Relaxed structures from a DFT study of Se on O's site in In2O3 (Ia-3)

They can include metastable forms and reference structures, such as a clean host or a free molecule. Learned potentials proposed many of the starting structures, and made any amorphous part.

A periodic cell (In32O47Se), relaxed in r2SCAN:
80
Lattice="0 0 -10.1568 0 10.1568 0 10.1568 0 0" pbc="T T T"
In 7.565 2.181 -10.12
In 2.539 2.892 -10.125
In 10.14 5.145 -10.11
In 7.594 7.283 -10.146
In 0.001 10.142 -10.144
O 3.677 1.341 -9.206
O 6.48 3.74 -9.174
O 1.439 6.43 -9.182
O 8.731 8.812 -9.204
O 4.127 8.705 -8.856
O 9.175 1.426 -8.829
O 0.939 3.668 -8.819
O 6.045 6.483 -8.813
O 6.398 0.945 -8.745
O 3.735 4.109 -8.724
O 8.798 6.063 -8.705
O 1.346 9.152 -8.745
In 5.103 2.546 -7.985
In 0.008 7.596 -7.981
In 2.924 10.116 -7.673
In 7.928 10.142 -7.652
In 2.194 5.098 -7.633
In 7.284 5.056 -7.601
In 0.007 2.518 -7.285
In 5.079 7.599 -7.287
O 1.39 0.941 -6.627
O 4.21 1.364 -6.486
O 8.836 4.086 -6.478
O 3.752 6.031 -6.511
O 9.124 8.646 -6.486
O 6.417 9.157 -6.515
O 6.063 3.631 -6.408
O 0.965 6.506 -6.412
O 8.71 1.295 -6.116
O 1.47 3.759 -6.117
O 6.509 6.402 -6.056
O 3.663 8.797 -6.069
In 2.753 2.266 -5.28
In 0.003 9.971 -5.273
In 0.015 5.049 -5.055
In 5.112 5.086 -5.075
In 2.56 7.242 -5.088
In 7.598 7.935 -5.076
In 5.113 10.118 -5.079
In 7.658 2.862 -5.05
O 6.537 1.326 -4.112
O 3.702 3.757 -4.135
O 8.744 6.435 -4.123
O 1.438 8.769 -4.143
Se 0.816 1.667 -3.843
O 3.8 0.954 -3.698
O 4.117 6.497 -3.736
O 6.057 8.711 -3.733
O 8.815 9.161 -3.691
O 9.11 3.759 -3.64
O 6.407 4.108 -3.643
O 1.349 6.022 -3.65
In 5.09 2.532 -2.891
In 0.005 7.615 -2.893
In 7.306 10.155 -2.553
In 2.88 5.056 -2.546
In 7.917 5.143 -2.541
In 2.234 10.144 -2.532
In 5.074 7.614 -2.2
In 10.03 2.69 -1.876
O 8.771 0.979 -1.354
O 6.041 1.423 -1.352
O 6.395 6.063 -1.413
O 0.978 8.734 -1.356
O 3.742 9.181 -1.439
O 4.095 3.646 -1.347
O 1.335 4.187 -1.335
O 9.172 6.538 -1.331
O 3.647 6.412 -0.98
O 6.505 8.821 -0.983
O 1.413 1.349 -0.872
O 8.619 3.836 -0.839
In 5.065 5.078 -0.002
In 2.538 7.951 -0.025
In 5.078 10.155 -0.029

A periodic cell (In32O47Se, charge +2), relaxed in r2SCAN:
80
Lattice="0 0 -10.1568 0 10.1568 0 10.1568 0 0" pbc="T T T"
In 5.079 5.083 -10.155
In 7.541 2.158 -10.124
In 2.626 2.893 -10.12
In 0.014 5.161 -10.113
In 7.596 7.264 -10.141
In 2.575 7.934 -10.124
In 10.149 10.046 -10.108
In 5.098 10.127 -10.143
O 3.683 1.332 -9.177
O 6.498 3.732 -9.191
O 1.439 6.434 -9.166
O 8.715 8.781 -9.166
O 9.203 1.416 -8.859
O 0.965 3.629 -8.875
O 6.043 6.494 -8.813
O 4.119 8.722 -8.808
O 6.41 0.944 -8.728
O 3.761 4.116 -8.718
O 8.816 6.048 -8.715
O 1.347 9.162 -8.702
In 5.105 2.539 -7.986
In 10.152 7.605 -7.96
In 2.239 5.133 -7.653
In 7.269 5.076 -7.63
In 2.899 10.138 -7.628
In 7.915 10.111 -7.643
In 0.003 2.534 -7.327
In 5.083 7.611 -7.271
O 1.383 0.984 -6.485
O 4.195 1.389 -6.458
O 8.81 4.087 -6.516
O 3.758 6.061 -6.486
O 6.398 9.169 -6.483
O 6.015 3.67 -6.436
O 1.008 6.574 -6.423
O 9.128 8.656 -6.439
O 1.452 3.806 -6.166
O 8.7 1.301 -6.137
O 6.529 6.409 -6.051
O 3.635 8.82 -6.037
In 2.74 2.352 -5.304
In 7.539 2.811 -5.192
In 0.007 5.157 -5.195
In 10.107 10.037 -5.218
In 5.13 5.123 -5.063
In 2.561 7.291 -5.063
In 7.582 7.935 -5.057
In 5.044 10.118 -5.059
O 6.445 1.32 -4.114
O 3.741 3.778 -4.127
O 8.732 6.344 -4.1
O 1.411 8.913 -4.083
Se 0.464 2.169 -3.896
O 9.307 3.484 -3.905
O 3.556 1.03 -3.697
O 6.536 4.072 -3.679
O 1.333 6.057 -3.679
O 4.113 6.511 -3.724
O 6.028 8.727 -3.721
O 8.808 9.15 -3.671
In 5.082 2.543 -2.884
In 10.151 7.607 -2.877
In 2.875 5.079 -2.546
In 7.943 5.104 -2.509
In 2.276 10.059 -2.458
In 7.274 10.142 -2.541
In 5.096 7.592 -2.178
In 0.001 2.528 -1.528
O 6.026 1.402 -1.358
O 4.118 3.658 -1.359
O 6.412 6.036 -1.418
O 3.787 9.15 -1.401
O 8.782 0.904 -1.321
O 1.366 4.16 -1.328
O 9.18 6.508 -1.336
O 0.993 8.684 -1.325
O 3.651 6.402 -0.967
O 6.521 8.805 -0.968
O 1.53 1.23 -0.891
O 8.65 3.793 -0.92

A periodic cell (In32O47Se, charge +4), relaxed in r2SCAN:
80
Lattice="0 0 -10.1568 0 10.1568 0 10.1568 0 0" pbc="T T T"
In 5.13 0.004 -10.146
In 10.15 0.016 -10.102
In 7.605 2.218 -10.097
In 5.085 5.098 -10.138
In 2.579 7.938 -10.082
O 3.688 1.396 -9.294
O 6.514 3.765 -9.171
O 1.414 6.426 -9.165
O 8.729 8.797 -9.217
O 0.999 3.662 -8.831
O 8.787 5.972 -8.759
O 6.05 6.52 -8.798
O 4.124 8.759 -8.795
O 6.431 0.97 -8.707
O 9.182 1.403 -8.67
O 3.745 4.127 -8.719
O 1.291 9.234 -8.479
In 10.048 7.5 -8.078
In 5.13 2.603 -8
In 3.035 0.138 -7.756
In 2.243 5.145 -7.638
In 7.27 5.077 -7.6
In 7.921 10.083 -7.641
In 0.045 2.617 -7.279
In 5.072 7.61 -7.282
O 1.469 1.124 -6.522
O 4.229 1.435 -6.48
O 8.832 4.08 -6.455
O 3.775 6.072 -6.476
O 9.137 8.684 -6.486
O 6.351 9.191 -6.479
O 6.059 3.677 -6.396
O 0.99 6.759 -6.343
O 1.447 3.855 -6.056
O 6.533 6.432 -6.042
O 3.385 8.909 -6.02
In 0.978 9.256 -5.989
O 8.708 1.291 -5.77
In 2.748 2.368 -5.285
In 5.155 5.11 -5.051
In 0.002 5.162 -5.069
In 7.582 7.977 -5.086
In 5.021 0.005 -5.049
In 7.554 2.98 -5.005
In 2.692 7.139 -4.948
Se 9.661 0.637 -4.407
O 6.408 1.387 -4.082
O 3.7 3.791 -4.119
O 8.782 6.559 -4.056
O 1.504 8.749 -3.963
O 3.512 1.049 -3.722
O 9.248 3.696 -3.716
O 4.205 6.472 -3.67
O 6.051 8.771 -3.723
O 8.764 9.429 -3.696
O 6.445 4.155 -3.595
O 1.385 6.013 -3.629
In 5.049 2.587 -2.85
In 0.105 7.564 -2.788
In 7.151 0.08 -2.458
In 2.902 5.072 -2.485
In 7.971 5.138 -2.507
In 2.299 10.066 -2.444
In 10.037 2.606 -2.097
In 5.12 7.61 -2.15
O 1.317 4.103 -1.427
O 6.429 6.061 -1.397
O 3.8 9.169 -1.374
O 8.777 0.973 -1.337
O 6.007 1.484 -1.302
O 4.101 3.683 -1.328
O 9.216 6.519 -1.309
O 1.379 1.355 -1.157
O 1.006 8.739 -1.225
O 6.523 8.832 -0.958
O 8.684 3.767 -0.93
O 3.652 6.427 -0.936
In 2.538 2.915 -0.036
In 0.005 5.059 0
In 7.593 7.263 -0.001

A periodic cell (In32O47Se, charge +1, atomic moments summing to 0.8 μB), relaxed in r2SCAN:
80
Lattice="0 0 -10.1568 0 10.1568 0 10.1568 0 0" pbc="T T T"
In 7.553 2.168 -10.121
In 2.57 2.895 -10.127
In 10.153 5.15 -10.106
In 7.594 7.273 -10.145
In 10.149 10.111 -10.13
O 3.674 1.339 -9.202
O 6.489 3.735 -9.181
O 1.44 6.436 -9.179
O 8.724 8.798 -9.193
O 9.181 1.42 -8.839
O 0.953 3.654 -8.84
O 6.048 6.484 -8.813
O 4.122 8.71 -8.844
O 6.398 0.94 -8.744
O 3.748 4.112 -8.725
O 8.806 6.054 -8.706
O 1.343 9.16 -8.735
In 5.106 2.543 -7.991
In 0.004 7.598 -7.975
In 2.916 10.121 -7.663
In 7.917 10.122 -7.651
In 2.217 5.118 -7.645
In 7.284 5.059 -7.611
In 0.009 2.521 -7.302
In 5.082 7.602 -7.286
O 1.393 0.954 -6.576
O 4.215 1.365 -6.485
O 8.833 4.08 -6.48
O 3.758 6.045 -6.5
O 9.121 8.639 -6.469
O 6.408 9.156 -6.501
O 6.048 3.641 -6.417
O 0.985 6.536 -6.412
O 8.704 1.288 -6.127
O 1.475 3.782 -6.143
O 6.522 6.4 -6.056
O 3.65 8.806 -6.061
In 2.77 2.309 -5.312
In 10.137 9.986 -5.262
In 7.614 2.831 -5.108
In 0.027 5.083 -5.106
In 5.126 5.103 -5.072
In 2.563 7.27 -5.077
In 7.592 7.924 -5.067
In 5.081 10.111 -5.073
O 6.488 1.32 -4.114
O 3.728 3.766 -4.133
O 8.74 6.38 -4.107
O 1.432 8.849 -4.113
Se 0.68 1.873 -3.905
O 3.684 0.988 -3.707
O 9.194 3.636 -3.704
O 6.472 4.09 -3.657
O 1.347 6.047 -3.66
O 4.117 6.502 -3.734
O 6.045 8.716 -3.731
O 8.813 9.149 -3.687
In 5.088 2.537 -2.888
In -0.001 7.612 -2.884
In 7.291 10.146 -2.552
In 2.881 5.068 -2.547
In 7.936 5.115 -2.522
In 2.229 10.136 -2.505
In 5.08 7.607 -2.193
In 10.072 2.632 -1.743
O 6.034 1.413 -1.359
O 4.103 3.652 -1.355
O 6.404 6.05 -1.42
O 3.748 9.178 -1.437
O 8.774 0.952 -1.348
O 1.347 4.178 -1.335
O 9.178 6.521 -1.332
O 0.975 8.728 -1.349
O 3.649 6.412 -0.977
O 6.507 8.813 -0.979
O 1.448 1.312 -0.903
O 8.625 3.824 -0.861
In 5.073 5.081 -0.003
In 2.548 7.95 -0.013
In 5.079 10.144 -0.021

A periodic cell (In32O47Se, charge +3, atomic moments summing to 0.7 μB), relaxed in r2SCAN:
80
Lattice="0 0 -10.1568 0 10.1568 0 10.1568 0 0" pbc="T T T"
In -0.001 0.018 -10.099
In 5.127 0.008 -10.148
In 7.609 2.218 -10.1
In 5.084 5.099 -10.137
In 2.576 7.942 -10.084
O 3.691 1.396 -9.288
O 6.514 3.766 -9.172
O 1.415 6.426 -9.165
O 8.729 8.797 -9.214
O 0.997 3.666 -8.831
O 8.789 5.974 -8.761
O 6.05 6.523 -8.798
O 4.124 8.761 -8.799
O 6.428 0.973 -8.708
O 9.179 1.408 -8.682
O 3.746 4.131 -8.718
O 1.292 9.23 -8.485
In 10.053 7.501 -8.071
In 5.127 2.602 -7.995
In 3.03 0.136 -7.753
In 2.239 5.143 -7.633
In 7.271 5.079 -7.601
In 7.922 10.088 -7.64
In 0.041 2.615 -7.283
In 5.069 7.615 -7.28
O 1.464 1.124 -6.536
O 4.219 1.441 -6.474
O 8.831 4.085 -6.462
O 3.775 6.071 -6.476
O 9.131 8.679 -6.482
O 6.354 9.191 -6.479
O 6.06 3.677 -6.398
O 0.988 6.747 -6.343
O 1.445 3.852 -6.054
O 6.53 6.429 -6.044
O 3.402 8.907 -6.023
In 0.962 9.273 -5.971
O 8.7 1.295 -5.812
In 2.728 2.357 -5.263
In 5.151 5.107 -5.053
In 0.004 5.16 -5.071
In 7.583 7.972 -5.084
In 5.025 0.005 -5.05
In 7.559 2.977 -5.011
In 2.691 7.146 -4.952
Se 9.621 0.658 -4.386
O 6.422 1.383 -4.082
O 3.7 3.791 -4.116
O 8.778 6.548 -4.057
O 1.515 8.745 -3.964
O 3.535 1.047 -3.715
O 9.244 3.701 -3.721
O 4.205 6.474 -3.672
O 6.057 8.767 -3.722
O 8.774 9.391 -3.677
O 6.444 4.152 -3.598
O 1.386 6.015 -3.628
In 5.052 2.583 -2.852
In 0.102 7.569 -2.793
In 7.162 0.075 -2.458
In 2.903 5.072 -2.487
In 7.971 5.135 -2.51
In 2.294 10.078 -2.446
In 5.117 7.614 -2.152
In 10.051 2.602 -2.109
O 1.322 4.108 -1.424
O 6.429 6.062 -1.398
O 3.798 9.172 -1.378
O 8.779 0.97 -1.335
O 6.012 1.483 -1.304
O 4.104 3.682 -1.326
O 9.213 6.52 -1.31
O 1.005 8.738 -1.228
O 1.385 1.356 -1.133
O 6.52 8.832 -0.955
O 8.69 3.764 -0.938
O 3.654 6.429 -0.936
In 2.538 2.914 -0.031
In 0.006 5.061 -0.004
In 7.595 7.266 -0.001

A periodic cell (In32O47Se, charge +6), relaxed in r2SCAN:
80
Lattice="0 0 -10.1568 0 10.1568 0 10.1568 0 0" pbc="T T T"
In 5.049 10.117 -10.156
In 2.506 2.859 -10.101
In 4.998 5.091 -10.091
In 7.521 7.29 -10.08
In 2.502 7.994 -10.101
In 10.094 10.131 -10.09
O 1.252 6.52 -9.288
O 3.644 1.319 -9.174
O 6.507 3.726 -9.21
O 8.659 8.826 -9.16
O 0.884 3.697 -8.867
O 6.45 0.905 -8.8
O 9.167 1.464 -8.782
O 5.976 6.47 -8.764
O 4.07 8.718 -8.798
O 8.759 6.003 -8.683
O 1.281 9.27 -8.625
O 3.667 4.062 -8.511
In 5.184 2.408 -8.144
In 10.048 7.677 -7.982
In 2.013 5.3 -7.824
In 7.209 5.081 -7.601
In 2.89 10.139 -7.619
In 7.918 10.135 -7.609
In 10.062 2.641 -7.286
In 5.029 7.604 -7.262
O 0.969 6.639 -6.478
O 6.351 9.208 -6.502
O 3.996 1.565 -6.396
O 5.851 3.68 -6.439
O 3.683 5.914 -6.387
O 9.081 8.702 -6.39
O 8.717 4.088 -6.298
In 3.622 3.732 -6.176
O 1.407 3.827 -6.168
O 1.428 0.88 -6.109
O 3.607 8.804 -6.052
O 8.747 1.343 -6.014
O 6.505 6.452 -6.026
In 7.368 2.738 -5.247
In 10.147 5.267 -5.228
In 5.014 10.104 -5.1
In 2.5 7.303 -5.039
In 7.548 7.986 -5.035
In 9.97 10.005 -5.015
Se 2.191 1.803 -4.81
In 5.373 5.404 -4.682
O 6.287 1.336 -4.106
O 3.911 3.862 -4.069
O 8.691 6.317 -4.082
O 1.316 8.806 -4.037
O 3.305 0.845 -3.839
O 0.773 1.506 -3.747
O 6.692 4.037 -3.658
O 1.283 5.997 -3.684
O 5.957 8.731 -3.719
O 4.028 6.602 -3.64
O 8.721 9.111 -3.575
In 5.146 2.649 -2.787
In 10.104 7.562 -2.813
In 2.833 5.114 -2.482
In 7.197 10.125 -2.503
In 7.874 5.224 -2.426
In 2.072 9.979 -2.397
In 5.009 7.66 -2.1
In 0.04 2.471 -1.96
O 8.801 0.947 -1.424
O 1.294 4.087 -1.427
O 6.288 6.046 -1.398
O 3.697 9.209 -1.4
O 6.008 1.421 -1.345
O 4.049 3.659 -1.273
O 9.081 6.541 -1.279
O 8.693 3.724 -1.172
O 0.876 8.669 -1.242
O 1.437 1.271 -0.938
O 3.571 6.411 -0.885
O 6.46 8.809 -0.941
In 7.612 2.187 -0.043
In 10.056 5.097 -0.04

A periodic cell (In32O47Se, charge +6), relaxed in r2SCAN:
80
Lattice="0 0 -10.1568 0 10.1568 0 10.1568 0 0" pbc="T T T"
In 0.012 0.011 -10.051
In 5.13 0.043 -10.146
In 7.604 2.256 -10.105
In 5.074 5.141 -10.12
In 7.562 7.314 -10.118
In 2.596 7.969 -10.072
O 3.718 1.445 -9.294
O 6.548 3.811 -9.18
O 1.404 6.461 -9.176
O 8.73 8.807 -9.173
O 0.998 3.713 -8.858
O 6.05 6.55 -8.777
O 4.125 8.805 -8.788
O 6.431 1.01 -8.713
O 9.194 1.456 -8.69
O 3.759 4.16 -8.722
O 8.797 5.963 -8.743
O 1.315 9.252 -8.447
In 10.035 7.517 -8.089
In 5.138 2.632 -8.02
In 3.059 0.207 -7.771
In 2.282 5.194 -7.664
In 7.895 10.096 -7.67
In 7.271 5.114 -7.588
In 0.06 2.666 -7.308
In 5.073 7.65 -7.279
O 1.422 1.137 -6.466
O 4.216 1.478 -6.477
O 3.792 6.107 -6.459
O 6.353 9.21 -6.474
O 6.037 3.725 -6.432
O 1.047 6.833 -6.387
O 9.201 8.764 -6.409
O 8.841 4.091 -6.289
O 1.446 3.91 -6.07
In 1.113 9.187 -6.097
O 6.564 6.457 -6.028
O 3.4 8.928 -6.013
O 8.576 1.247 -5.947
In 2.74 2.409 -5.272
In 0.051 5.335 -5.214
In 7.434 2.919 -5.098
In 7.579 8.018 -5.083
In 5.001 0.022 -5.045
In 5.186 5.151 -5.046
In 2.748 7.171 -4.91
Se 9.58 0.709 -4.646
O 6.35 1.405 -4.09
O 3.758 3.82 -4.123
O 8.814 6.543 -4.047
O 1.43 8.801 -4.009
O 9.397 2.248 -3.854
O 8.719 9.666 -3.766
O 3.481 1.082 -3.717
O 1.383 6.009 -3.661
O 6.076 8.795 -3.711
O 6.598 4.163 -3.625
O 4.235 6.486 -3.646
In 5.04 2.604 -2.838
In 0.15 7.568 -2.768
In 2.924 5.089 -2.486
In 7.89 5.285 -2.46
In 7.135 0.128 -2.434
In 2.294 10.081 -2.45
In 5.104 7.671 -2.134
In 10.11 2.527 -1.879
O 1.309 4.109 -1.462
O 6.383 6.13 -1.361
O 3.8 9.206 -1.372
O 8.783 0.944 -1.27
O 6.016 1.533 -1.3
O 4.113 3.72 -1.327
O 9.189 6.581 -1.296
O 1.014 8.755 -1.226
O 8.678 3.817 -1.089
O 1.45 1.323 -1.046
O 3.632 6.453 -0.938
O 6.526 8.878 -0.942
In 2.57 2.954 -0.024
In 0.011 5.106 -0.029

A periodic cell (In64O95Se), relaxed in r2SCAN:
160
Lattice="-10.1568 -10.1568 0 -10.1568 0 -10.1568 0 -10.1568 -10.1568" pbc="T T T"
O -11.573 -11.485 -19.373
O -14.274 -13.805 -18.976
O -16.588 -16.204 -18.896
In -13.047 -15.232 -17.774
In -12.388 -10.162 -17.822
In -10.14 -7.641 -17.459
In -15.248 -12.688 -17.44
O -8.774 -9.215 -16.78
O -16.572 -14.26 -16.669
O -13.908 -11.128 -16.667
O -16.108 -18.945 -16.643
O -14.279 -16.659 -16.577
O -11.199 -11.672 -16.642
O -18.84 -16.551 -16.284
O -11.607 -8.856 -16.282
O -13.815 -13.892 -16.215
In -17.553 -18.031 -15.441
In -10.169 -10.338 -15.43
In -12.692 -17.43 -15.24
In -15.208 -15.206 -15.23
In -17.771 -13.041 -15.241
In -12.736 -12.373 -15.217
In -10.137 -5.104 -15.213
O -13.778 -18.981 -14.274
O -16.596 -16.549 -14.287
O -11.584 -13.903 -14.273
O -8.724 -11.534 -14.301
O -13.795 -8.815 -14.261
Se -9.34 -8.485 -13.994
O -11.115 -16.662 -13.906
O -16.202 -13.801 -13.895
O -14.28 -11.572 -13.893
O -13.875 -16.204 -13.811
O -18.958 -14.278 -13.805
O -8.815 -14.276 -13.813
O -11.508 -11.159 -13.846
O -6.356 -9.201 -13.847
O -11.203 -6.396 -13.802
In -15.214 -17.781 -13.047
In -10.151 -12.695 -13.047
In -17.425 -15.246 -12.697
In -12.338 -15.238 -12.701
In -13.014 -10.153 -12.705
In -7.919 -10.167 -12.676
In -2.867 -10.158 -12.7
In -12.401 -5.009 -12.706
In -10.149 -17.774 -12.368
In -15.225 -12.701 -12.355
In -5.085 -12.692 -12.358
In -10.281 -7.461 -12.017
O -11.487 -19.34 -11.6
O -8.816 -16.206 -11.595
O -13.884 -14.272 -11.585
O -16.568 -11.135 -11.598
O -6.415 -11.124 -11.58
O -11.118 -13.804 -11.501
O -19.331 -11.586 -11.514
O -9.178 -11.572 -11.502
O -11.543 -9.178 -11.498
O -14.277 -8.734 -11.502
O -4.099 -8.728 -11.505
O -6.054 -6.513 -11.508
O -8.812 -5.963 -11.485
O -11.14 -3.621 -11.492
O -11.577 -16.575 -11.14
O -16.645 -13.906 -11.131
O -6.52 -13.886 -11.133
O -13.793 -11.502 -11.137
O -3.663 -11.483 -11.13
O -8.745 -8.798 -11.004
O -11.686 -6.319 -10.984
In -7.623 -17.435 -10.168
In -15.221 -15.244 -10.162
In -10.156 -15.239 -10.17
In -5.099 -15.221 -10.157
In -12.69 -13.045 -10.155
In -17.761 -12.362 -10.185
In -15.228 -10.168 -10.18
In -5.078 -10.143 -10.162
In -2.529 -7.956 -10.174
In -12.712 -2.859 -10.154
In -7.624 -12.352 -10.15
In -10.155 -10.167 -10.125
In -12.75 -7.977 -10.109
In -7.604 -7.258 -10.116
In -10.161 -5 -10.103
O -8.742 -13.89 -9.196
O -11.582 -11.506 -9.175
O -16.648 -8.819 -9.217
O -6.48 -8.808 -9.174
O -13.838 -6.409 -9.179
O -3.639 -6.422 -9.188
O -8.7 -3.727 -9.171
O -0.966 -8.735 -8.854
O -9.196 -16.663 -8.847
O -14.251 -13.825 -8.816
O -16.18 -11.607 -8.843
O -6.048 -11.575 -8.828
O -3.743 -9.18 -8.756
O -11.137 -8.723 -8.795
O -9.199 -6.477 -8.791
O -8.807 -0.99 -8.768
O -11.489 -14.279 -8.729
O -8.813 -11.141 -8.714
O -13.905 -9.208 -8.723
O -6.404 -6.042 -8.72
O -11.513 -4.076 -8.712
In -15.225 -7.605 -7.999
In -10.138 -2.544 -7.994
In -10.16 -12.704 -7.949
In -5.057 -7.616 -7.949
In -17.397 -10.197 -7.671
In -7.968 -15.209 -7.645
In -12.346 -10.156 -7.607
In -7.27 -10.15 -7.62
In -7.95 -5.081 -7.601
In -2.858 -5.096 -7.606
In -10.156 -7.613 -7.267
In -5.061 -2.558 -7.281
O -13.878 -11.146 -6.509
O -8.809 -9.182 -6.508
O -1.306 -6.075 -6.481
O -11.504 -6.041 -6.508
O -6.403 -4.123 -6.501
O -9.194 -13.808 -6.407
O -11.112 -11.572 -6.421
O -6.042 -8.725 -6.417
O -4.076 -6.518 -6.411
O -9.181 -3.644 -6.425
O -6.506 -11.491 -6.051
O -6.484 -1.357 -6.068
O -11.575 -8.813 -6.045
O -8.73 -6.416 -6.041
O -3.637 -3.751 -6.048
In -12.674 -12.354 -5.09
In -10.147 -10.152 -5.081
In -5.074 -10.148 -5.083
In -7.615 -7.959 -5.08
In -2.499 -7.292 -5.053
In -10.156 -5.073 -5.085
In -5.066 -5.094 -5.082
In -7.595 -2.902 -5.083
In -5.043 -0.039 -5.072
O -8.723 -11.5 -4.119
O -6.508 -6.42 -4.115
O -1.403 -3.705 -4.122
O -11.484 -11.113 -3.659
O -6.411 -9.184 -3.657
O -9.178 -8.732 -3.746
O -6.037 -3.661 -3.738
O -4.082 -1.449 -3.733
O -3.765 -6.046 -3.647
In -10.15 -12.691 -2.891
In -5.079 -7.615 -2.884
In -7.95 -10.161 -2.554
In -7.276 -5.083 -2.547
O -3.76 -4.086 -1.415
O -6.048 -6.497 -1.342
O -8.722 -8.82 -0.989
In -10.146 -10.153 -0.023

A periodic cell (In64O95Se, charge +2), relaxed in r2SCAN:
160
Lattice="-10.1568 -10.1568 0 -10.1568 0 -10.1568 0 -10.1568 -10.1568" pbc="T T T"
O -11.564 -11.495 -19.378
O -14.263 -13.808 -18.98
O -16.57 -16.205 -18.92
In -13.034 -15.229 -17.773
In -12.38 -10.175 -17.847
In -10.151 -7.61 -17.522
In -15.232 -12.686 -17.438
O -16.565 -14.254 -16.677
O -13.899 -11.115 -16.674
O -8.782 -9.162 -16.663
O -16.135 -18.916 -16.629
O -14.278 -16.65 -16.586
O -11.173 -11.622 -16.624
O -18.865 -16.508 -16.341
O -11.608 -8.83 -16.321
O -13.801 -13.884 -16.218
In -17.595 -17.962 -15.467
In -10.209 -10.241 -15.387
In -12.709 -17.429 -15.244
In -15.204 -15.194 -15.238
In -10.161 -15.209 -15.242
In -17.754 -13.029 -15.242
In -12.724 -12.352 -15.233
In -5.107 -10.177 -15.229
O -13.881 -18.97 -14.279
O -16.615 -16.534 -14.292
O -11.584 -13.876 -14.271
O -8.745 -11.363 -14.255
O -13.793 -8.813 -14.28
O -11.006 -6.66 -14.083
Se -9.703 -7.969 -14.046
O -11.123 -16.648 -13.92
O -16.212 -13.8 -13.894
O -14.268 -11.569 -13.895
O -6.611 -9.119 -13.861
O -13.886 -16.201 -13.818
O -18.988 -14.305 -13.849
O -8.809 -14.195 -13.816
O -11.498 -11.105 -13.841
In -15.248 -17.752 -13.047
In -10.178 -12.67 -13.043
In -17.445 -15.228 -12.705
In -12.351 -15.227 -12.711
In -13.034 -10.153 -12.701
In -2.889 -10.153 -12.713
In -12.375 -5.04 -12.675
In -7.884 -10.235 -12.614
In -10.153 -17.768 -12.387
In -15.237 -12.689 -12.357
In -5.059 -12.706 -12.352
In -10.155 -7.62 -11.671
O -11.507 -19.333 -11.625
O -8.81 -16.195 -11.629
O -13.897 -14.259 -11.596
O -16.575 -11.121 -11.593
O -6.371 -11.149 -11.564
O -11.132 -13.789 -11.509
O -19.339 -11.592 -11.515
O -9.169 -11.596 -11.488
O -11.526 -9.248 -11.452
O -14.264 -8.732 -11.509
O -4.133 -8.73 -11.523
O -6.061 -6.489 -11.511
O -8.795 -5.983 -11.459
O -11.127 -3.653 -11.506
O -11.578 -16.568 -11.158
O -16.671 -13.892 -11.138
O -6.497 -13.894 -11.131
O -13.805 -11.49 -11.135
O -3.641 -11.492 -11.134
O -11.668 -6.353 -11.08
O -8.623 -8.906 -11.035
In -7.611 -17.434 -10.204
In -15.231 -15.215 -10.171
In -10.157 -15.233 -10.197
In -12.705 -13.042 -10.169
In -17.767 -12.339 -10.172
In -15.243 -10.163 -10.17
In -5.055 -10.155 -10.15
In -2.541 -7.942 -10.198
In -12.702 -2.867 -10.151
In -7.589 -12.373 -10.13
In -10.163 -10.255 -10.083
In -12.771 -7.996 -10.104
In -7.535 -7.24 -10.093
In -10.138 -4.976 -10.097
O -8.751 -13.886 -9.221
O -11.613 -11.515 -9.151
O -16.656 -8.806 -9.205
O -6.477 -8.811 -9.176
O -13.807 -6.409 -9.19
O -3.658 -6.413 -9.212
O -8.696 -3.711 -9.15
O -9.177 -16.656 -8.885
O -0.968 -8.733 -8.875
O -11.494 -14.275 -8.751
O -14.269 -13.8 -8.826
O -16.203 -11.582 -8.823
O -6.039 -11.569 -8.817
O -3.731 -9.168 -8.764
O -11.111 -8.722 -8.822
O -9.198 -6.508 -8.827
O -8.823 -0.947 -8.752
O -8.803 -11.157 -8.705
O -13.91 -9.208 -8.714
O -6.397 -6.015 -8.706
O -11.496 -4.077 -8.718
In -10.178 -12.704 -7.963
In -15.223 -7.598 -7.995
In -5.065 -7.615 -7.968
In -10.137 -2.521 -7.974
In -7.932 -15.184 -7.699
In -17.427 -10.163 -7.655
In -2.887 -5.066 -7.653
In -12.368 -10.159 -7.588
In -7.27 -10.145 -7.609
In -7.945 -5.061 -7.587
In -10.158 -7.611 -7.262
In -5.077 -2.536 -7.282
O -9.154 -13.759 -6.455
O -13.91 -11.135 -6.49
O -8.816 -9.177 -6.506
O -1.341 -6.055 -6.54
O -11.498 -6.043 -6.509
O -6.408 -4.084 -6.487
O -11.136 -11.595 -6.408
O -6.036 -8.716 -6.42
O -4.124 -6.474 -6.447
O -9.179 -3.613 -6.405
O -6.499 -11.485 -6.052
O -3.637 -3.739 -6.058
O -6.525 -1.323 -6.052
O -11.592 -8.82 -6.04
O -8.727 -6.398 -6.046
In -10.148 -15.157 -5.211
In -2.601 -7.324 -5.207
In -12.704 -12.362 -5.077
In -10.152 -10.165 -5.083
In -5.082 -10.153 -5.083
In -7.607 -7.946 -5.083
In -5.056 -5.055 -5.077
In -7.613 -2.849 -5.07
O -8.731 -11.509 -4.116
O -6.463 -6.401 -4.121
O -1.423 -3.811 -4.114
O -9.182 -8.733 -3.761
O -11.507 -11.161 -3.661
O -6.407 -9.17 -3.658
O -3.63 -6.065 -3.687
O -6.035 -3.638 -3.742
O -4.128 -1.419 -3.74
In -10.142 -12.71 -2.896
In -5.059 -7.61 -2.894
In -7.953 -10.154 -2.56
In -7.269 -5.062 -2.557
O -6.027 -6.492 -1.364
O -3.74 -4.103 -1.423
O -8.731 -8.815 -1.004
In -10.157 -10.149 -0.047
In -5.079 -5.073 -0.007
